Relaxed structures: In2Al3Sb5

One point defect at a time was put into In2Al3Sb5: Al vacancy (site 2 of 2); In vacancy; Al-on-Sb antisite (site 1 of 3). The perfect cell has 30 atoms. Its lattice was held, and the atoms relaxed.

In2Al3Sb5 (I-4m2), relaxed in r2SCAN:
{"group": "I-4m2", "cell": {"a": 4.472, "c": 31.618}, "sites": [["Al", "2a", 0, 0, 0], ["Al", "4e", 0, 0, 0.2022], ["In", "4e", 0, 0, 0.3989], ["Sb", "2d", 0, 0.5, 0.75], ["Sb", "4f", 0, 0.5, 0.1551], ["Sb", "4f", 0, 0.5, 0.5472]]}

In2Al3Sb5 (I-4m2), relaxed in PBEsol:
{"group": "I-4m2", "cell": {"a": 4.457, "c": 31.426}, "sites": [["Al", "2b", 0, 0, 0.5], ["Al", "4e", 0, 0, 0.2978], ["In", "4e", 0, 0, 0.1011], ["Sb", "2c", 0, 0.5, 0.25], ["Sb", "4f", 0, 0.5, 0.0472], ["Sb", "4f", 0, 0.5, 0.655]]}

In2Al3Sb5 (I-4m2), relaxed in r2SCAN+rVV10:
{"group": "I-4m2", "cell": {"a": 4.455, "c": 31.483}, "sites": [["Al", "2a", 0, 0, 0], ["Al", "4e", 0, 0, 0.2022], ["In", "4e", 0, 0, 0.3989], ["Sb", "2d", 0, 0.5, 0.75], ["Sb", "4f", 0, 0.5, 0.1551], ["Sb", "4f", 0, 0.5, 0.5472]]}

A neutral Al vacancy (site 2 of 2) in In2Al3Sb5 (I-4m2), 30-atom cell, relaxed in r2SCAN:
{"group": "F222", "cell": {"a": 6.324, "b": 18.973, "c": 31.618}, "sites": [["Al", "8f", 0, 0.1666, 0.5], ["Al", "8g", 0, 0, 0.2011], ["Al", "16k", 0.001, 0.1669, 0.2989], ["In", "8g", 0, 0, 0.4056], ["In", "16k", 0.0094, 0.1625, 0.9015], ["Sb", "4c", 0.25, 0.25, 0.25], ["Sb", "8h", 0.25, 0.25, 0.0481], ["Sb", "8h", 0.25, 0.25, 0.6533], ["Sb", "8i", 0.25, 0.0839, 0.75], ["Sb", "16k", 0.2286, 0.0779, 0.9614], ["Sb", "16k", 0.2461, 0.0823, 0.3472]]}

A neutral Al vacancy (site 2 of 2) in In2Al3Sb5 (I-4m2), 30-atom cell, relaxed in PBEsol:
{"group": "F222", "cell": {"a": 6.303, "b": 18.909, "c": 31.426}, "sites": [["Al", "8f", 0, 0.1647, 0.5], ["Al", "8g", 0, 0, 0.2008], ["Al", "16k", 0.001, 0.1671, 0.2993], ["In", "8g", 0, 0, 0.4068], ["In", "16k", 0.0114, 0.1614, 0.9024], ["Sb", "4c", 0.25, 0.25, 0.25], ["Sb", "8h", 0.25, 0.25, 0.0477], ["Sb", "8h", 0.25, 0.25, 0.6523], ["Sb", "8i", 0.25, 0.0841, 0.75], ["Sb", "16k", 0.2186, 0.0742, 0.9639], ["Sb", "16k", 0.2453, 0.082, 0.348]]}

A neutral In vacancy in In2Al3Sb5 (I-4m2), 30-atom cell, relaxed in r2SCAN:
29
Lattice="4.4719 4.4719 0 4.4719 -8.9438 0 -2.236 -2.236 -15.8088" pbc="T T T"
Al 2.186 -6.689 -15.733
Al -2.186 -2.255 -15.733
Al 2.236 -2.236 -15.736
Sb 4.472 -6.708 -14.28
Sb 0.029 -2.522 -14.202
Sb 4.442 -1.95 -14.202
In 4.346 -4.35 -12.609
In 0.126 -0.122 -12.609
Sb 1.94 -4.443 -11.015
Sb 2.532 -0.029 -11.015
Sb 2.236 -8.944 -10.938
Al 2.214 -6.659 -9.489
Al 2.236 -2.236 -9.485
Al 2.258 2.187 -9.489
Sb 4.472 -6.708 -7.962
Sb 4.47 -2.256 -7.927
Sb 0.002 -2.216 -7.927
Al 4.468 -8.933 -6.417
Al 4.476 -4.483 -6.417
Al 4.472 0 -6.422
Sb 2.24 -4.475 -4.907
Sb 6.708 -4.472 -4.909
Sb 2.232 0.003 -4.907
In 6.695 -6.702 -3.18
In 2.236 -2.236 -3.168
In 6.721 -2.242 -3.18
Sb 4.494 -2.235 -1.468
Sb 4.45 2.235 -1.468
Sb 4.472 -6.708 -1.438

A neutral In vacancy in In2Al3Sb5 (I-4m2), 30-atom cell, relaxed in PBEsol:
29
Lattice="4.4568 4.4568 0 4.4568 -8.9136 0 -2.2284 -2.2284 -15.7131" pbc="T T T"
Al 2.151 -6.659 -15.599
Al -2.151 -2.255 -15.599
Al 2.228 -2.228 -15.578
Sb 4.457 -6.685 -14.182
Sb 0.037 -2.616 -14.022
Sb 4.42 -1.841 -14.022
In 4.319 -4.324 -12.536
In 0.137 -0.133 -12.536
Sb 1.834 -4.422 -11.04
Sb 2.623 -0.035 -11.04
Sb 2.228 -8.914 -10.889
Al 2.198 -6.613 -9.471
Al 2.228 -2.228 -9.489
Al 2.259 2.156 -9.471
Sb 4.457 -6.685 -7.949
Sb 4.445 -2.252 -7.908
Sb 0.012 -2.205 -7.908
Al 4.45 -8.898 -6.393
Al 4.463 -4.473 -6.393
Al 4.457 0 -6.398
Sb 2.234 -4.462 -4.872
Sb 6.685 -4.457 -4.876
Sb 2.223 0.005 -4.872
In 6.667 -6.676 -3.147
In 2.228 -2.228 -3.132
In 6.703 -2.237 -3.147
Sb 4.457 -6.685 -1.397
Sb 4.483 -2.216 -1.431
Sb 4.431 2.216 -1.431

A neutral Al-on-Sb antisite (site 1 of 3) in In2Al3Sb5 (I-4m2), 30-atom cell, relaxed in r2SCAN:
{"group": "F222", "cell": {"a": 6.324, "b": 18.973, "c": 31.618}, "sites": [["Al", "4a", 0, 0, 0], ["Al", "4d", 0.25, 0.25, 0.75], ["Al", "8h", 0.25, 0.25, 0.5483], ["Al", "8i", 0.25, 0.0832, 0.25], ["Al", "16k", 0.2467, 0.082, 0.0449], ["In", "8h", 0.25, 0.25, 0.1487], ["In", "16k", 0.2498, 0.083, 0.6481], ["Sb", "8f", 0, 0.1678, 0.5], ["Sb", "8g", 0, 0, 0.2026], ["Sb", "8g", 0, 0, 0.4069], ["Sb", "16k", 0.0007, 0.1664, 0.7026], ["Sb", "16k", 0.0026, 0.1657, 0.094]]}

A neutral Al-on-Sb antisite (site 1 of 3) in In2Al3Sb5 (I-4m2), 30-atom cell, relaxed in PBEsol:
{"group": "F222", "cell": {"a": 6.303, "b": 18.909, "c": 31.426}, "sites": [["Al", "4b", 0, 0, 0.5], ["Al", "4c", 0.25, 0.25, 0.25], ["Al", "8h", 0.25, 0.25, 0.0484], ["Al", "8i", 0.25, 0.0832, 0.75], ["Al", "16k", 0.2461, 0.0818, 0.5448], ["In", "8h", 0.25, 0.25, 0.6487], ["In", "16k", 0.2497, 0.083, 0.148], ["Sb", "8f", 0, 0.1678, 0], ["Sb", "8g", 0, 0, 0.093], ["Sb", "8g", 0, 0, 0.2976], ["Sb", "16k", 0.0007, 0.1664, 0.2024], ["Sb", "16k", 0.0033, 0.1657, 0.5941]]}

A neutral Al-on-Sb antisite (site 1 of 3) in In2Al3Sb5 (I-4m2), 30-atom cell, relaxed in r2SCAN+rVV10:
{"group": "F222", "cell": {"a": 6.3, "b": 18.9, "c": 31.483}, "sites": [["Al", "4b", 0, 0, 0.5], ["Al", "4c", 0.25, 0.25, 0.25], ["Al", "8h", 0.25, 0.25, 0.0483], ["Al", "8i", 0.25, 0.0833, 0.75], ["Al", "16k", 0.2467, 0.0819, 0.5449], ["In", "8h", 0.25, 0.25, 0.6487], ["In", "16k", 0.2498, 0.083, 0.1482], ["Sb", "8f", 0, 0.1679, 0], ["Sb", "8g", 0, 0, 0.0932], ["Sb", "8g", 0, 0, 0.2974], ["Sb", "16k", 0.0006, 0.1665, 0.2025], ["Sb", "16k", 0.0027, 0.1656, 0.5941]]}
